Trigonal HfZrTi4N6 from first principles

The starting structure is that of TiN (Fm-3m), with 1/6 of the Ti replaced by Zr and 1/6 of the Ti replaced by Hf in one ordered arrangement.

We optimised the atoms and lattice with plane-wave PBEsol in Quantum ESPRESSO, keeping the symmetry. For comparison we relaxed it with the machine-learned potential PET-OMat-S and PBE (VASP).

Computing times, on virtual CPUs of a shared server
Method | k-points | One run
PBEsol (Quantum ESPRESSO) | 11×11×2 | 5 min on 8 CPUs
PBE (VASP) | 11×11×2 | not given
rSCAN (VASP) | 11×11×2 | not given
HSE06 (VASP) | 6×6×1 | not given
PET-OMat-S | n/a | under 1 s on 1 CPU
One run is the wall time to compute the 12-atom cell from scratch, at fixed geometry with those k-points, plus any analysis of its bands, orbitals and charges, which differs between methods.

The density of states is a broadened average over interpolated bands, and can be 20% or more from the value at the Fermi level itself.

The crystal is trigonal (P3m1). Its primitive cell in POSCAR format:
HfZrTi4N6
1.0
3.0581 0 0
-1.529 2.6484 0
0 0 14.9316
N Ti Zr Hf
6 4 1 1
Direct
0 0 0.241
0.3333 0.6667 0.4176
0.6667 0.3333 0.5775
0 0 0.7624
0.3333 0.6667 0.9211
0.6667 0.3333 0.0804
0 0 0.0012
0.3333 0.6667 0.1592
0 0 0.4996
0.6667 0.3333 0.841
0.3333 0.6667 0.6697
0.6667 0.3333 0.3294

Property | PBEsol | PET-OMat-S | PBE
Formation energy (eV/atom) | −1.923 | −1.761 | −1.711
Volume per atom (Å³) | 10.08 | 10.41 | 10.39
Bulk modulus (GPa) | n/a | 254 | n/a
Density of states within 0.4 eV of E_F (states/eV per atom) | 0.39 | n/a | 0.41

It has no band gap in PBEsol, and the states at the Fermi level are mainly Ti d.

At 0 K, PET-OMat-S finds no imaginary vibration in a supercell of 48 atoms.